Relaxed structures: ZrTe5

Biaxial strain was applied to a sheet of ZrTe5 in its plane. Positive strain is tensile. Only the atoms relaxed in the strained cells.

A sheet of ZrTe5, relaxed in r2SCAN (VASP):
12
Lattice="13.8325 0 0 0 4.0501 0 0 0 18.2621" pbc="T T F"
Te 9.002 0 6.417
Te 11.747 0 6.417
Te 3.458 2.025 7.936
Zr 10.374 2.025 8.111
Te 0.905 0 8.58
Te 6.011 0 8.58
Te 7.821 2.025 9.682
Te 12.927 2.025 9.682
Zr 3.458 0 10.151
Te 10.374 0 10.326
Te 2.085 2.025 11.845
Te 4.831 2.025 11.845

A sheet of ZrTe5, relaxed in PBEsol (GPAW):
12
Lattice="13.548 0 0 0 3.9727 0 0 0 18.2621" pbc="T T F"
Te 8.782 0 6.533
Te 11.54 0 6.533
Te 3.387 1.986 7.871
Zr 10.161 1.986 8.179
Te 0.887 0 8.54
Te 5.887 0 8.54
Te 7.661 1.986 9.722
Te 12.661 1.986 9.722
Zr 3.387 0 10.083
Te 10.161 0 10.391
Te 2.008 1.986 11.729
Te 4.766 1.986 11.729

A sheet of ZrTe5, +0.8% biaxial strain in its plane, relaxed in r2SCAN (VASP):
12
Lattice="13.9428 0 0 0 4.0821 0 0 0 18.2621" pbc="T T F"
Te 9.085 0 6.423
Te 11.829 0 6.423
Te 3.486 2.041 7.951
Zr 10.457 2.041 8.11
Te 0.91 0 8.59
Te 6.062 0 8.59
Te 7.881 2.041 9.672
Te 13.033 2.041 9.672
Zr 3.486 0 10.152
Te 10.457 0 10.311
Te 2.114 2.041 11.839
Te 4.857 2.041 11.839

A sheet of ZrTe5, +0.8% biaxial strain in its plane, relaxed in PBEsol (GPAW):
12
Lattice="13.6578 0 0 0 4.0044 0 0 0 18.2621" pbc="T T F"
Te 8.866 0 6.54
Te 11.621 0 6.54
Te 3.414 2.002 7.885
Zr 10.243 2.002 8.178
Te 0.894 0 8.551
Te 5.935 0 8.551
Te 7.723 2.002 9.711
Te 12.763 2.002 9.711
Zr 3.414 0 10.084
Te 10.243 0 10.377
Te 2.037 2.002 11.722
Te 4.792 2.002 11.722

A sheet of ZrTe5, +1.6% biaxial strain in its plane, relaxed in r2SCAN (VASP):
12
Lattice="14.0534 0 0 0 4.1145 0 0 0 18.2621" pbc="T T F"
Te 9.17 0 6.428
Te 11.91 0 6.428
Te 3.513 2.057 7.964
Zr 10.54 2.057 8.109
Te 0.914 0 8.601
Te 6.113 0 8.601
Te 7.941 2.057 9.661
Te 13.139 2.057 9.661
Zr 3.513 0 10.153
Te 10.54 0 10.298
Te 2.143 2.057 11.834
Te 4.884 2.057 11.834

A sheet of ZrTe5, +1.6% biaxial strain in its plane, relaxed in PBEsol (GPAW):
12
Lattice="13.7662 0 0 0 4.0362 0 0 0 18.2621" pbc="T T F"
Te 8.948 0 6.546
Te 11.701 0 6.546
Te 3.442 2.018 7.898
Zr 10.325 2.018 8.179
Te 0.899 0 8.562
Te 5.984 0 8.562
Te 7.782 2.018 9.7
Te 12.867 2.018 9.7
Zr 3.442 0 10.083
Te 10.325 0 10.364
Te 2.065 2.018 11.716
Te 4.818 2.018 11.716

A sheet of ZrTe5, +2.4% biaxial strain in its plane, relaxed in r2SCAN (VASP):
12
Lattice="14.1641 0 0 0 4.1469 0 0 0 18.2621" pbc="T T F"
Te 9.254 0 6.433
Te 11.992 0 6.433
Te 3.541 2.073 7.979
Zr 10.623 2.073 8.108
Te 0.918 0 8.611
Te 6.164 0 8.611
Te 8 2.073 9.651
Te 13.246 2.073 9.651
Zr 3.541 0 10.154
Te 10.623 0 10.283
Te 2.172 2.073 11.829
Te 4.91 2.073 11.829

A sheet of ZrTe5, +2.4% biaxial strain in its plane, relaxed in PBEsol (GPAW):
12
Lattice="13.8746 0 0 0 4.068 0 0 0 18.2621" pbc="T T F"
Te 9.031 0 6.552
Te 11.781 0 6.552
Te 3.469 2.034 7.911
Zr 10.406 2.034 8.178
Te 0.905 0 8.573
Te 6.032 0 8.573
Te 7.842 2.034 9.689
Te 12.97 2.034 9.689
Zr 3.469 0 10.084
Te 10.406 0 10.352
Te 2.094 2.034 11.71
Te 4.843 2.034 11.71
